Relaxed structures: Ta4CrFe3

In Ta4CrFe3, every Cr atom was replaced by V, Co or Mo. Each began in the structure of Ta4CrFe3, and the atoms and the lattice relaxed within its symmetry.

Ta4CrFe3 (I4/mmm), spin-polarized, relaxed in PBEsol (VASP):
{"group": "I4/mmm", "cell": {"a": 4.282, "c": 24.296}, "sites": [["Cr", "4e", 0, 0, 0.4367], ["Fe", "4e", 0, 0, 0.0628], ["Fe", "4e", 0, 0, 0.1879], ["Fe", "4e", 0, 0, 0.3122], ["Ta", "4c", 0, 0.5, 0], ["Ta", "4d", 0, 0.5, 0.25], ["Ta", "8g", 0, 0.5, 0.1252]]}
